Relaxed structures: NaLa2C3O9F

In NaLa2C3O9F, one C atom in 9 (site 1 of 2) was replaced by B, Si or Ge. All runs used one cell of 48 atoms, in which the atoms and the lattice relaxed.

NaLa2C3O9F (P-6m2), relaxed in r2SCAN+D3(BJ)-ATM:
{"group": "P-6m2", "cell": {"a": 5.089, "c": 8.629}, "sites": [["C", "1b", 0, 0, 0.5], ["C", "2h", "1/3", "2/3", 0.1935], ["F", "1e", "2/3", "1/3", 0], ["La", "2i", "2/3", "1/3", 0.2749], ["Na", "1a", 0, 0, 0], ["O", "3k", 0.2916, 0.1458, 0.5], ["O", "6n", 0.1878, 0.3757, 0.1962]]}

B substituting for C (site 1 of 2) in NaLa2C3O9F (P-6m2), 1 in 9, spin-polarized, relaxed in HSE06:
{"group": "P-62m", "cell": {"a": 8.846, "c": 8.707}, "sites": [["B", "1b", 0, 0, 0.5], ["C", "2d", "1/3", "2/3", 0.5], ["C", "6i", 0, 0.3328, 0.1952], ["F", "3f", 0, 0.6666, 0], ["La", "6i", 0, 0.6651, 0.2745], ["Na", "1a", 0, 0, 0], ["Na", "2c", "1/3", "2/3", 0], ["O", "3g", 0, 0.8469, 0.5], ["O", "6i", 0, 0.1887, 0.198], ["O", "6k", 0.1884, 0.6665, 0.5], ["O", "12l", 0.1443, 0.4772, 0.1976]]}

B substituting for C (site 1 of 2) in NaLa2C3O9F (P-6m2), 1 in 9, spin-polarized, relaxed in PBEsol:
{"group": "P-62m", "cell": {"a": 8.809, "c": 8.628}, "sites": [["B", "1b", 0, 0, 0.5], ["C", "2d", "1/3", "2/3", 0.5], ["C", "6i", 0, 0.3336, 0.1965], ["F", "3f", 0, 0.6678, 0], ["La", "6i", 0, 0.6687, 0.2752], ["Na", "1a", 0, 0, 0], ["Na", "2c", "1/3", "2/3", 0], ["O", "3g", 0, 0.8441, 0.5], ["O", "6i", 0, 0.1874, 0.1977], ["O", "6k", 0.1862, 0.6645, 0.5], ["O", "12l", 0.1461, 0.4795, 0.1998]]}

B substituting for C (site 1 of 2) in NaLa2C3O9F (P-6m2), 1 in 9, spin-polarized, relaxed in r2SCAN:
{"group": "P-62m", "cell": {"a": 8.848, "c": 8.677}, "sites": [["B", "1b", 0, 0, 0.5], ["C", "2d", "1/3", "2/3", 0.5], ["C", "6i", 0, 0.3333, 0.1938], ["F", "3f", 0, 0.667, 0], ["La", "6i", 0, 0.6671, 0.2743], ["Na", "1a", 0, 0, 0], ["Na", "2c", "1/3", "2/3", 0], ["O", "3g", 0, 0.8459, 0.5], ["O", "6i", 0, 0.1883, 0.1955], ["O", "6k", 0.1872, 0.6646, 0.5], ["O", "12l", 0.1451, 0.4783, 0.1969]]}

B substituting for C (site 1 of 2) in NaLa2C3O9F (P-6m2), 1 in 9, spin-polarized, relaxed in r2SCAN+D3(BJ)-ATM:
{"group": "P-62m", "cell": {"a": 8.83, "c": 8.648}, "sites": [["B", "1b", 0, 0, 0.5], ["C", "2d", "1/3", "2/3", 0.5], ["C", "6i", 0, 0.3333, 0.1934], ["F", "3f", 0, 0.6672, 0], ["La", "6i", 0, 0.6671, 0.2743], ["Na", "1a", 0, 0, 0], ["Na", "2c", "1/3", "2/3", 0], ["O", "3g", 0, 0.8457, 0.5], ["O", "6i", 0, 0.188, 0.1954], ["O", "6k", 0.1874, 0.6653, 0.5], ["O", "12l", 0.1453, 0.4785, 0.1964]]}

Si substituting for C (site 1 of 2) in NaLa2C3O9F (P-6m2), 1 in 9, relaxed in HSE06:
{"group": "P-62m", "cell": {"a": 8.936, "c": 8.659}, "sites": [["C", "2d", "1/3", "2/3", 0.5], ["C", "6i", 0, 0.3289, 0.197], ["F", "3f", 0, 0.6657, 0], ["La", "6i", 0, 0.6575, 0.2751], ["Na", "1a", 0, 0, 0], ["Na", "2c", "1/3", "2/3", 0], ["O", "3g", 0, 0.8253, 0.5], ["O", "6i", 0, 0.1864, 0.2037], ["O", "6k", 0.1842, 0.6538, 0.5], ["O", "12l", 0.143, 0.4724, 0.197], ["Si", "1b", 0, 0, 0.5]]}

Si substituting for C (site 1 of 2) in NaLa2C3O9F (P-6m2), 1 in 9, relaxed in PBEsol:
{"group": "P-62m", "cell": {"a": 8.899, "c": 8.587}, "sites": [["C", "2d", "1/3", "2/3", 0.5], ["C", "6i", 0, 0.3289, 0.1982], ["F", "3f", 0, 0.6671, 0], ["La", "6i", 0, 0.6576, 0.2753], ["Na", "1a", 0, 0, 0], ["Na", "2c", "1/3", "2/3", 0], ["O", "3g", 0, 0.8234, 0.5], ["O", "6i", 0, 0.1846, 0.2056], ["O", "6k", 0.1822, 0.653, 0.5], ["O", "12l", 0.1448, 0.4741, 0.1979], ["Si", "1b", 0, 0, 0.5]]}

Si substituting for C (site 1 of 2) in NaLa2C3O9F (P-6m2), 1 in 9, relaxed in r2SCAN:
{"group": "P-62m", "cell": {"a": 8.937, "c": 8.635}, "sites": [["C", "2d", "1/3", "2/3", 0.5], ["C", "6i", 0, 0.329, 0.1952], ["F", "3f", 0, 0.667, 0], ["La", "6i", 0, 0.6577, 0.2746], ["Na", "1a", 0, 0, 0], ["Na", "2c", "1/3", "2/3", 0], ["O", "3g", 0, 0.8252, 0.5], ["O", "6i", 0, 0.1858, 0.2023], ["O", "6k", 0.1833, 0.6529, 0.5], ["O", "12l", 0.1438, 0.4733, 0.1951], ["Si", "1b", 0, 0, 0.5]]}

Si substituting for C (site 1 of 2) in NaLa2C3O9F (P-6m2), 1 in 9, relaxed in r2SCAN+D3(BJ)-ATM:
{"group": "P-62m", "cell": {"a": 8.918, "c": 8.609}, "sites": [["C", "2d", "1/3", "2/3", 0.5], ["C", "6i", 0, 0.329, 0.1949], ["F", "3f", 0, 0.6676, 0], ["La", "6i", 0, 0.6576, 0.2745], ["Na", "1a", 0, 0, 0], ["Na", "2c", "1/3", "2/3", 0], ["O", "3g", 0, 0.825, 0.5], ["O", "6i", 0, 0.1855, 0.2022], ["O", "6k", 0.1827, 0.6522, 0.5], ["O", "12l", 0.144, 0.4735, 0.1947], ["Si", "1b", 0, 0, 0.5]]}

Ge substituting for C (site 1 of 2) in NaLa2C3O9F (P-6m2), 1 in 9, relaxed in HSE06:
{"group": "P-62m", "cell": {"a": 8.979, "c": 8.657}, "sites": [["C", "2d", "1/3", "2/3", 0.5], ["C", "6i", 0, 0.3271, 0.1974], ["F", "3f", 0, 0.6654, 0], ["Ge", "1b", 0, 0, 0.5], ["La", "6i", 0, 0.6536, 0.2746], ["Na", "1a", 0, 0, 0], ["Na", "2c", "1/3", "2/3", 0], ["O", "3g", 0, 0.8134, 0.5], ["O", "6i", 0, 0.1856, 0.206], ["O", "6k", 0.182, 0.6468, 0.5], ["O", "12l", 0.1424, 0.4703, 0.1963]]}

Ge substituting for C (site 1 of 2) in NaLa2C3O9F (P-6m2), 1 in 9, relaxed in PBEsol:
{"group": "P-62m", "cell": {"a": 8.939, "c": 8.59}, "sites": [["C", "2d", "1/3", "2/3", 0.5], ["C", "6i", 0, 0.3271, 0.1986], ["F", "3f", 0, 0.6672, 0], ["Ge", "1b", 0, 0, 0.5], ["La", "6i", 0, 0.6537, 0.2746], ["Na", "1a", 0, 0, 0], ["Na", "2c", "1/3", "2/3", 0], ["O", "3g", 0, 0.8114, 0.5], ["O", "6i", 0, 0.1838, 0.208], ["O", "6k", 0.1797, 0.6451, 0.5], ["O", "12l", 0.1442, 0.472, 0.197]]}

Ge substituting for C (site 1 of 2) in NaLa2C3O9F (P-6m2), 1 in 9, relaxed in r2SCAN:
{"group": "P-62m", "cell": {"a": 8.976, "c": 8.637}, "sites": [["C", "2d", "1/3", "2/3", 0.5], ["C", "6i", 0, 0.3272, 0.1957], ["F", "3f", 0, 0.6675, 0], ["Ge", "1b", 0, 0, 0.5], ["La", "6i", 0, 0.6538, 0.2739], ["Na", "1a", 0, 0, 0], ["Na", "2c", "1/3", "2/3", 0], ["O", "3g", 0, 0.8132, 0.5], ["O", "6i", 0, 0.1849, 0.2049], ["O", "6k", 0.1806, 0.6448, 0.5], ["O", "12l", 0.1432, 0.4712, 0.1943]]}

Ge substituting for C (site 1 of 2) in NaLa2C3O9F (P-6m2), 1 in 9, relaxed in r2SCAN+D3(BJ)-ATM:
{"group": "P-62m", "cell": {"a": 8.956, "c": 8.611}, "sites": [["C", "2d", "1/3", "2/3", 0.5], ["C", "6i", 0, 0.3272, 0.1954], ["F", "3f", 0, 0.6685, 0], ["Ge", "1b", 0, 0, 0.5], ["La", "6i", 0, 0.6538, 0.2738], ["Na", "1a", 0, 0, 0], ["Na", "2c", "1/3", "2/3", 0], ["O", "3g", 0, 0.813, 0.5], ["O", "6i", 0, 0.1846, 0.205], ["O", "6k", 0.1799, 0.6437, 0.5], ["O", "12l", 0.1435, 0.4714, 0.1938]]}
